Relaxed structures: Sn2SSe

In a sheet of Sn2SSe, a fraction x of the Sn atoms was replaced by Pb. Every composition used one cell of 8 atoms with 4 of these sites, and the atoms and the in-plane lattice relaxed.

A sheet of Sn2SSe, relaxed in PBEsol (GPAW):
8
Lattice="4.2095 4.127 0 -4.2095 4.127 0 0 0 15.9789" pbc="T T F"
Sn -2.709 4.127 6.603
Sn 1.501 4.127 6.603
S -0.878 2.064 6.838
S -0.878 6.191 6.838
Se -2.972 4.127 9.266
Se 1.237 4.127 9.266
Sn -0.761 2.064 9.39
Sn -0.761 6.191 9.39

A sheet of Sn3PbS2Se2, relaxed in PBEsol (GPAW):
8
Lattice="4.2588 4.1457 0 -4.2588 4.1457 0 0 0 15.8946" pbc="T T F"
Sn 1.547 4.123 6.545
Sn -2.712 4.169 6.545
S -0.902 2.073 6.76
S -0.922 6.219 6.788
Se 1.247 4.126 9.211
Se -3.011 4.165 9.211
Sn -0.759 2.073 9.298
Pb -0.783 6.219 9.446

A sheet of SnPbSSe, relaxed in PBEsol (GPAW):
8
Lattice="4.2459 4.1966 0 -4.244 4.1946 0 0 0 15.9071" pbc="T T F"
Pb 1.437 4.191 6.531
Sn -2.702 4.217 6.57
S -0.875 2.191 6.758
S -0.878 6.191 6.757
Se -3.024 4.221 9.236
Sn -0.755 2.103 9.303
Se 1.305 4.175 9.28
Pb -0.775 6.274 9.42

A sheet of SnPb3S2Se2, relaxed in PBEsol (GPAW):
8
Lattice="4.275 4.2273 0 -4.275 4.2273 0 0 0 15.928" pbc="T T F"
Sn -2.702 4.227 6.576
Pb 1.447 4.227 6.556
S -0.892 2.228 6.735
S -0.892 6.227 6.735
Se -3.032 4.227 9.255
Se 1.33 4.227 9.315
Pb -0.789 2.13 9.384
Pb -0.789 6.325 9.384

A sheet of Pb2SSe, relaxed in PBEsol (GPAW):
8
Lattice="4.2576 4.249 0 -4.2576 4.249 0 0 0 15.9405" pbc="T T F"
Pb -2.844 4.249 6.572
Pb 1.414 4.249 6.572
S -0.825 2.125 6.718
S -0.825 6.374 6.718
Se -2.946 4.249 9.331
Se 1.312 4.249 9.331
Pb -0.79 2.125 9.375
Pb -0.79 6.374 9.375
